Orthorhombic LaGaSe2 from first principles

The starting structure is a calculated one from the Alexandria database (agm002066602).

How was it computed?
We optimised the atoms and lattice with plane-wave PBEsol in our DFT code, keeping the symmetry. For comparison we relaxed it with the hybrid HSE06 (our DFT code).

Computing times, on virtual CPUs of a shared AMD EPYC server
Method | k-points | One run
PBEsol (our DFT code) | 6×4×5 | 49 s on 1 CPU
r2SCAN (our DFT code) | 6×4×5 | 83 s on 1 CPU
TM (VASP) | 6×4×5 | not given
RS-DDH+SOC (our DFT code) | 4×2×3 | 2.7 min on 4 CPUs
HSE06 (our DFT code) | 4×2×3 | 98 s on 1 CPU
One run is the wall time to compute the 8-atom cell from scratch, at fixed geometry with those k-points, plus any analysis of its bands, orbitals and charges, which differs between methods. One run of RS-DDH+SOC (our DFT code) leaves out the run for its permittivity. Semilocal runs correct the energies, forces and stresses of HSE06 (our DFT code) for a coarse k-mesh, and a single run's time leaves them out.

For the thermal conductivity, force constants were fitted to randomly displaced supercells, with k-meshes of their own, for the phonons' Boltzmann equation with three-phonon, four-phonon and isotope scattering. The crystal is perfect, ordered and at its 0 K volume, and conduction and scattering by electrons are left out. With PBEsol, half of about 90 measured crystals came within a fifth and nine in ten within a factor of 1.7, not counting the softest and most anharmonic, for which no value is given. Heat that tunnels between modes is added, by Wigner's formula. Where vibrations are sensitive to thermal motion, as here, PBEsol has typically come out a sixth too low. A random alloy can conduct several times less than an ordered one, and tens of times less if its masses differ widely. A learned potential lacks long-range dipole forces, and is typically 10 to 25% from DFT. The HSE06 k-mesh is coarse, which can put its gap about 0.05 eV off.

Where are the atoms?
data_LaGaSe2
_symmetry_space_group_name_H-M 'Pmn21'
_symmetry_Int_Tables_number 31
_cell_length_a 4.278
_cell_length_b 7.678
_cell_length_c 5.828
_cell_angle_alpha 90
_cell_angle_beta 90
_cell_angle_gamma 90
loop_
_atom_site_label
_atom_site_fract_x
_atom_site_fract_y
_atom_site_fract_z
Ga1 0 0.6888 0.877
Se1 0 0.0761 0.5023
Se2 0 0.5645 0.2693
La1 0 0.2047 0.0013

What does the calculation predict?
Band gap (eV): PBEsol gives 1.53, HSE06 gives 2.18
Formation energy (eV/atom): PBEsol gives −1.394, HSE06 gives −1.549
Volume per atom (Å³): PBEsol gives 23.93, HSE06 gives 24.89
Mean lattice thermal conductivity at 300 K (W/(m K)): PBEsol gives 1.59

In PBEsol the gap is direct; the valence edge is mainly Se p and Ga s.

What is known of its stability?
At 0 K, PBEsol finds no imaginary vibration at the zone centre.